Tetragonal CaNi2Sb2O4Se2 from first principles

This crystal was derived from CaCu2Sb2O4Se2 (I4/mmm) by replacing Cu by Ni.

Method
The geometry is from r2SCAN+rVV10 (VASP, 520 eV cutoff) under symmetry constraints. Values from rev-vdW-DF2 (VASP) follow a separate relaxation.

Computing times, on virtual CPUs of a shared AMD EPYC server
Method | k-points | One run
r2SCAN+rVV10 (VASP) | 8×8×8 | not given
rev-vdW-DF2 (VASP) | 8×8×8 | not given
TASK (VASP) | 8×8×8 | not given
HSE06 (VASP) | 5×5×5 | not given
PBEsol+DMFT (w2dynamics) | 10×10×10 | 13 min on 8 CPUs
One run is the wall time to compute the 11-atom cell from scratch, at fixed geometry with those k-points, plus any analysis of its bands, orbitals and charges, which differs between methods. DMFT's k-points and times are for primitive cells, which can have fewer atoms, and one run covers its bands and all the iterations of its loop.

The properties listed below are for a state with no moment on Ni. The density of states is a broadened average over interpolated bands, and can be 20% or more from the value at the Fermi level itself.

Properties
Formation energy (eV/atom): r2SCAN+rVV10 gives −1.410, rev-vdW-DF2 gives −1.356
Volume per atom (Å³): r2SCAN+rVV10 gives 16.24, rev-vdW-DF2 gives 16.44
Density of states within 0.4 eV of E_F (states/eV per atom): r2SCAN+rVV10 gives 0.46, rev-vdW-DF2 gives 0.51

It has no band gap in r2SCAN+rVV10, and the states at the Fermi level are mainly Ni d and Se p. Dynamical mean-field theory (PBEsol+DMFT in w2dynamics; U = 8.9 eV and J = 0.93 eV on Ni d; a static U of 8 eV on O p and 2 eV on Sb p and 3 eV on Se p) describes the paramagnet at 600 K. Such results depend on U and J, and some true Mott insulators stay metals. The paramagnet is a Fermi liquid. It has a mass enhancement of 1.4 and no large unscreened d moment.

Structure
{"space_group": "I4/mmm (No. 139)", "abc_angstrom": [3.736, 3.736, 25.598], "angles": [90, 90, 90], "sites": [["O", "8g", 0, 0.5, 0.0591], ["Ca", "2a", 0, 0, 0], ["Ni", "4d", 0, 0.5, 0.25], ["Se", "4e", 0, 0, 0.1965], ["Sb", "4e", 0, 0, 0.4053]]}